Crystal record: Mn5FeCo4 (P4/mmm)

The starting structure is a calculated one from the Alexandria database (agm006122027).

How was it computed?
The geometry is from PBEsol (420 eV cutoff) under symmetry constraints. Values from the machine-learned potential SevenNet-l3i5 follow a separate relaxation.

Computing times, on virtual CPUs of a shared Intel Xeon server
Method | k-points | One run
PBEsol | 10×10×2 | 2.4 min on 1 CPU
r2SCAN | 10×10×2 | 2.5 min on 1 CPU
SevenNet-l3i5 | n/a | 1.1 s on 1 CPU
PBEsol+DMFT (w2dynamics) | 12×12×2 | not given
One run is the wall time to compute the 10-atom cell from scratch, at fixed geometry with those k-points, plus any analysis of its bands, orbitals and charges, which differs between methods. DMFT's k-points and times are for primitive cells, which can have fewer atoms, and one run covers its bands and all the iterations of its loop.

The formation energy's elemental references include antiferromagnetic fcc Mn. The density of states is a broadened average over interpolated bands, and can be 20% or more from the value at the Fermi level itself. Bulk Mn5FeCo4 was computed with parallel spins. At its relaxed geometry under PBEsol, one antiparallel start ends about 35 meV per magnetic atom higher, and no other order was tried.

Where are the atoms?
The crystal is tetragonal (P4/mmm). Its primitive cell in POSCAR format:
Mn5FeCo4
1.0
2.8032 0 0
0 2.8032 0
0 0 14.0048
Mn Fe Co
5 1 4
Direct
0 0 0
0 0 0.201
0 0 0.799
0 0 0.4021
0 0 0.5979
0.5 0.5 0.5
0.5 0.5 0.1006
0.5 0.5 0.8994
0.5 0.5 0.3011
0.5 0.5 0.6989

What does the calculation predict?
Property | Method and value
Formation energy (eV/atom) | PBEsol gives 0.039, SevenNet-l3i5 gives 0.038
Spin moment per atom (μB) | PBEsol gives 1.89
Volume per atom (Å³) | PBEsol gives 11.01, SevenNet-l3i5 gives 10.67
Bulk modulus (GPa) | PBEsol gives 231
Density of states at E_F (states/eV per atom) | PBEsol gives 0.94
Shear modulus (GPa) | PBEsol gives 113
Debye temperature from elasticity (K) | PBEsol gives 543

It has no band gap in PBEsol, and the states at the Fermi level are mainly Mn d and Co d. The force field MEAM disagrees on the shear modulus, giving 38 GPa. The hybrid HSE06 in a DFT program has no result, as its electronic state failed the program's own checks. Dynamical mean-field theory (PBEsol+DMFT in w2dynamics; U = 7.3 eV and J = 0.88 eV on Co d; U = 6.6 eV and J = 0.82 eV on Fe d; U = 6 eV and J = 0.76 eV on Mn d) describes the paramagnet at 600 K. Such results depend on U and J. The paramagnet is a bad metal, in which d electrons of Mn scatter too strongly to form quasiparticles, so it has no mass enhancement. It has unscreened d moments of up to 3.1 μB.

What is known of its stability?
At 0 K, PBEsol finds no imaginary vibration at the zone centre, though SevenNet-l3i5 finds it unstable against strain. In PBEsol it is unstable against its elements.